Relaxed structures: Mg2Sc

One point defect at a time was put into Mg2Sc: Mg vacancy; Sc vacancy; Ar interstitial. The perfect cell has 24 atoms. Its lattice was held, and the atoms relaxed.

Mg2Sc (P63/mmc), relaxed in r2SCAN (VASP):
{"group": "P6_3/mmc", "cell": {"a": 3.239, "c": 15.643}, "sites": [["Mg", "4f", "1/3", "2/3", 0.5829], ["Sc", "2c", "1/3", "2/3", 0.25]]}

A neutral Mg vacancy in Mg2Sc (P63/mmc), 24-atom cell, relaxed in r2SCAN (VASP):
{"group": "P3m1", "cell": {"a": 6.478, "c": 15.643}, "sites": [["Mg", "1b", "1/3", "2/3", 0.0853], ["Mg", "1c", "2/3", "1/3", 0.5822], ["Mg", "1c", "2/3", "1/3", 0.9172], ["Mg", "3d", 0.1656, 0.3312, 0.5822], ["Mg", "3d", 0.1669, 0.3337, 0.9171], ["Mg", "3d", 0.3322, 0.1661, 0.0832], ["Mg", "3d", 0.3403, 0.1702, 0.4166], ["Sc", "1b", "1/3", "2/3", 0.7494], ["Sc", "1c", "2/3", "1/3", 0.2484], ["Sc", "3d", 0.1653, 0.3306, 0.2515], ["Sc", "3d", 0.3337, 0.1669, 0.7495]]}

A neutral Mg vacancy in Mg2Sc (P63/mmc), 24-atom cell, relaxed in PBEsol (VASP):
{"group": "P3m1", "cell": {"a": 6.4, "c": 15.644}, "sites": [["Mg", "1a", 0, 0, 0.0859], ["Mg", "1b", "1/3", "2/3", 0.5829], ["Mg", "1b", "1/3", "2/3", 0.9166], ["Mg", "3d", 0.0058, 0.5029, 0.4165], ["Mg", "3d", 0.3327, 0.1664, 0.9164], ["Mg", "3d", 0.3343, 0.1672, 0.582], ["Mg", "3d", 0.5005, 0.001, 0.084], ["Sc", "1a", 0, 0, 0.7487], ["Sc", "1b", "1/3", "2/3", 0.249], ["Sc", "3d", 0.0004, 0.5002, 0.7492], ["Sc", "3d", 0.3362, 0.1681, 0.2519]]}

A neutral Sc vacancy in Mg2Sc (P63/mmc), 24-atom cell, relaxed in r2SCAN (VASP):
{"group": "P-6m2", "cell": {"a": 6.478, "c": 15.643}, "sites": [["Mg", "2g", 0, 0, 0.3324], ["Mg", "2i", "2/3", "1/3", 0.1666], ["Mg", "6n", 0.1648, 0.3296, 0.1654], ["Mg", "6n", 0.5004, 0.0008, 0.3325], ["Sc", "1f", "2/3", "1/3", 0.5], ["Sc", "3j", 0.503, 0.0059, 0], ["Sc", "3k", 0.1666, 0.3333, 0.5]]}

A neutral Sc vacancy in Mg2Sc (P63/mmc), 24-atom cell, relaxed in PBEsol (VASP):
{"group": "P-6m2", "cell": {"a": 6.4, "c": 15.644}, "sites": [["Mg", "2g", 0, 0, 0.3324], ["Mg", "2i", "2/3", "1/3", 0.1662], ["Mg", "6n", 0.1648, 0.3296, 0.1644], ["Mg", "6n", 0.5004, 0.0008, 0.333], ["Sc", "1f", "2/3", "1/3", 0.5], ["Sc", "3j", 0.5025, 0.005, 0], ["Sc", "3k", 0.1665, 0.333, 0.5]]}

A neutral Ar interstitial in Mg2Sc (P63/mmc), 24-atom cell, relaxed in r2SCAN (VASP):
{"group": "P3m1", "cell": {"a": 6.478, "c": 15.643}, "sites": [["Ar", "1c", "2/3", "1/3", 0.8317], ["Mg", "1a", 0, 0, 0.0976], ["Mg", "1a", 0, 0, 0.4164], ["Mg", "1b", "1/3", "2/3", 0.5711], ["Mg", "1b", "1/3", "2/3", 0.91], ["Mg", "3d", 0.0005, 0.5002, 0.086], ["Mg", "3d", 0.2951, 0.1475, 0.9361], ["Mg", "3d", 0.329, 0.1645, 0.5786], ["Mg", "3d", 0.5005, 0.0011, 0.4157], ["Sc", "1a", 0, 0, 0.7471], ["Sc", "1b", "1/3", "2/3", 0.2515], ["Sc", "3d", 0.024, 0.512, 0.7328], ["Sc", "3d", 0.3353, 0.1677, 0.2534]]}

A neutral Ar interstitial in Mg2Sc (P63/mmc), 24-atom cell, relaxed in PBEsol (VASP):
{"group": "P3m1", "cell": {"a": 6.4, "c": 15.644}, "sites": [["Ar", "1c", "2/3", "1/3", 0.8289], ["Mg", "1a", 0, 0, 0.0988], ["Mg", "1a", 0, 0, 0.4158], ["Mg", "1b", "1/3", "2/3", 0.5711], ["Mg", "1b", "1/3", "2/3", 0.9075], ["Mg", "3d", 0.0011, 0.5005, 0.0873], ["Mg", "3d", 0.2988, 0.1494, 0.9371], ["Mg", "3d", 0.3288, 0.1644, 0.579], ["Mg", "3d", 0.5005, 0.0009, 0.4151], ["Sc", "1a", 0, 0, 0.7478], ["Sc", "1b", "1/3", "2/3", 0.2516], ["Sc", "3d", 0.0244, 0.5122, 0.7319], ["Sc", "3d", 0.3355, 0.1678, 0.2535]]}
